Relaxed structures: PtCuAl4

In PtCuAl4, one Cu atom in 4 was replaced by Co, Ag or Cd. All runs used one cell of 24 atoms, in which the atoms and the lattice relaxed.

Co substituting for Cu in PtCuAl4 (P4/mmm), 1 in 4, relaxed in PBEsol (VASP):
{"group": "I4/mmm", "cell": {"a": 8.198, "c": 11.645}, "sites": [["Al", "16n", 0, 0.2425, 0.3812], ["Al", "16n", 0, 0.2512, 0.122], ["Co", "2b", 0, 0, 0.5], ["Cu", "2a", 0, 0, 0], ["Cu", "4c", 0, 0.5, 0], ["Pt", "8f", 0.25, 0.25, 0.25]]}

Ag substituting for Cu in PtCuAl4 (P4/mmm), 1 in 4, relaxed in PBEsol (VASP):
{"group": "I4/mmm", "cell": {"a": 8.292, "c": 11.696}, "sites": [["Ag", "2a", 0, 0, 0], ["Al", "16n", 0, 0.2479, 0.3778], ["Al", "16n", 0, 0.2605, 0.1266], ["Cu", "2b", 0, 0, 0.5], ["Cu", "4c", 0, 0.5, 0], ["Pt", "8f", 0.25, 0.25, 0.25]]}

Cd substituting for Cu in PtCuAl4 (P4/mmm), 1 in 4, relaxed in PBEsol (VASP):
{"group": "I4/mmm", "cell": {"a": 8.337, "c": 11.712}, "sites": [["Al", "16n", 0, 0.2465, 0.3781], ["Al", "16n", 0, 0.2681, 0.1298], ["Cd", "2a", 0, 0, 0], ["Cu", "2b", 0, 0, 0.5], ["Cu", "4c", 0, 0.5, 0], ["Pt", "8f", 0.25, 0.25, 0.25]]}
